Pb8SSe4Te3 (Pm)

This crystal was modelled from Ge8SSe4Te3 (Pm; itself made from GeSe by substitution) by replacing Ge by Pb.

Method
Structure relaxed by r2SCAN+rVV10 in the program VASP. Also run on that structure: LDA (GPAW). Relaxed separately: rev-vdW-DF2 (VASP).

Computing times, on virtual CPUs of a shared Intel Xeon server
Method | k-points | One run
r2SCAN+rVV10 (VASP) | 2×5×2 | not given
rev-vdW-DF2 (VASP) | 2×5×2 | not given
LDA (GPAW) | 2×5×2 | 3 min on 6 CPUs
SCAN (VASP) | 2×5×2 | not given
One run is the wall time to compute the 16-atom cell from scratch, at fixed geometry with those k-points, plus any analysis of its bands, orbitals and charges, which differs between methods.

An atom moved by 1.2 Å as the cell relaxed, so its bonds may not be those that it was built with. Spin-orbit coupling is left out of the properties listed below, though the crystal holds Pb and Te. The formation energy's elemental references include the S8 molecule.

Properties
Band gap (eV): r2SCAN+rVV10 gives 0.56, rev-vdW-DF2 gives 0.32, LDA gives 0.22
Formation energy (eV/atom): r2SCAN+rVV10 gives −0.585, rev-vdW-DF2 gives −0.490
Volume per atom (Å³): r2SCAN+rVV10 gives 30.94, rev-vdW-DF2 gives 31.16
Harmonic-mean electron mass (m_e): r2SCAN+rVV10 gives 0.156, rev-vdW-DF2 gives 0.132

In r2SCAN+rVV10 the gap is direct; the valence edge is mainly Te p and Pb s; the conduction edge is mainly Pb p. Local-orbital LDA in the program CP2K has no result, as its relaxation didn't settle in 14 steps.

Structure
The crystal is monoclinic (Pm). Its primitive cell in POSCAR format:
Pb8SSe4Te3
1.0
8.9498 0 0.0013
0 4.4242 0
-0.0367 0 12.5041
S Pb Se Te
1 8 4 3
Direct
0.3871 0 0.6222
0.127 0.5 0.1286
0.3602 0 0.8628
0.3619 0 0.3855
0.1137 0.5 0.6249
0.6258 0.5 0.1343
0.8835 0 0.8671
0.8635 0 0.3828
0.5984 0.5 0.6206
0.1309 0.5 0.8713
0.8881 0 0.6238
0.6342 0.5 0.3774
0.1342 0.5 0.3764
0.3805 0 0.1234
0.6299 0.5 0.8741
0.8812 0 0.1248